Relaxed structures: NbRuCoAg

The amount of Pt in NbRuCoAg was varied, by putting it in place of one Ru atom in cells of 32 and 16 atoms. In each cell the atoms and the lattice relaxed.

Pt substituting for Ru in NbRuCoAg (Pmmm), 12.5% Pt, spin-polarized, relaxed in PBEsol:
{"group": "Fmmm", "cell": {"a": 8.099, "b": 14.328, "c": 15.607}, "sites": [["Ag", "16k", 0.25, 0.1249, 0.25], ["Ag", "16o", 0.2498, 0.1255, 0], ["Co", "16j", 0.25, 0.25, 0.1249], ["Co", "16n", 0.2496, 0, 0.3747], ["Nb", "16m", 0, 0.1241, 0.3748], ["Nb", "16m", 0, 0.1292, 0.1268], ["Pt", "4a", 0, 0, 0], ["Ru", "4b", 0, 0, 0.5], ["Ru", "8c", 0, 0.25, 0.25], ["Ru", "8h", 0, 0.2495, 0.5], ["Ru", "8i", 0, 0, 0.2494]]}

Pt substituting for Ru in NbRuCoAg (Pmmm), 12.5% Pt, spin-polarized, relaxed in r2SCAN (doubtful):
{"group": "Fmmm", "cell": {"a": 8.292, "b": 14.504, "c": 15.594}, "sites": [["Ag", "16k", 0.25, 0.1251, 0.25], ["Ag", "16o", 0.2495, 0.1256, 0], ["Co", "16j", 0.25, 0.25, 0.1251], ["Co", "16n", 0.2488, 0, 0.3744], ["Nb", "16m", 0, 0.1251, 0.3747], ["Nb", "16m", 0, 0.1304, 0.127], ["Pt", "4a", 0, 0, 0], ["Ru", "4b", 0, 0, 0.5], ["Ru", "8c", 0, 0.25, 0.25], ["Ru", "8h", 0, 0.2496, 0.5], ["Ru", "8i", 0, 0, 0.2491]]}

Pt substituting for Ru in NbRuCoAg (Pmmm), 25% Pt, spin-polarized, relaxed in PBEsol:
{"group": "Immm", "cell": {"a": 7.173, "b": 7.852, "c": 8.067}, "sites": [["Ag", "8m", 0.2487, 0.5, 0.2492], ["Co", "8l", 0, 0.2508, 0.2461], ["Nb", "8n", 0.2425, 0.2454, 0], ["Pt", "2c", 0, 0, 0.5], ["Ru", "2a", 0, 0, 0], ["Ru", "2b", 0, 0.5, 0.5], ["Ru", "2d", 0, 0.5, 0]]}

Pt substituting for Ru in NbRuCoAg (Pmmm), 25% Pt, spin-polarized, relaxed in r2SCAN (doubtful):
{"group": "Immm", "cell": {"a": 7.241, "b": 7.844, "c": 8.28}, "sites": [["Ag", "8m", 0.249, 0.5, 0.2487], ["Co", "8l", 0, 0.2508, 0.2463], ["Nb", "8n", 0.2437, 0.2447, 0], ["Pt", "2c", 0, 0, 0.5], ["Ru", "2a", 0, 0, 0], ["Ru", "2b", 0, 0.5, 0.5], ["Ru", "2d", 0, 0.5, 0]]}
